Relaxed structures: LiAu

In LiAu, every Au atom was replaced by Ni, Pd, Ag or Pt. Each began in the structure of LiAu, and the atoms and the lattice relaxed within its symmetry.

LiNi (Pm-3m), unstable to distortion according to a learned potential, relaxed in PBE (Quantum ESPRESSO):
{"group": "Pm-3m", "cell": {"a": 2.821}, "sites": [["Li", "1a", 0, 0, 0], ["Ni", "1b", 0.5, 0.5, 0.5]]}

LiPd (Pm-3m), relaxed in PBE (Quantum ESPRESSO):
{"group": "Pm-3m", "cell": {"a": 2.991}, "sites": [["Li", "1a", 0, 0, 0], ["Pd", "1b", 0.5, 0.5, 0.5]]}

LiPt (Pm-3m), relaxed in PBE (Quantum ESPRESSO):
{"group": "Pm-3m", "cell": {"a": 2.949}, "sites": [["Li", "1a", 0, 0, 0], ["Pt", "1b", 0.5, 0.5, 0.5]]}

LiNi (Pm-3m), held on the lattice of LiAu, spin-polarized, relaxed in PBE (Quantum ESPRESSO):
{"group": "Pm-3m", "cell": {"a": 3.127}, "sites": [["Li", "1a", 0, 0, 0], ["Ni", "1b", 0.5, 0.5, 0.5]]}
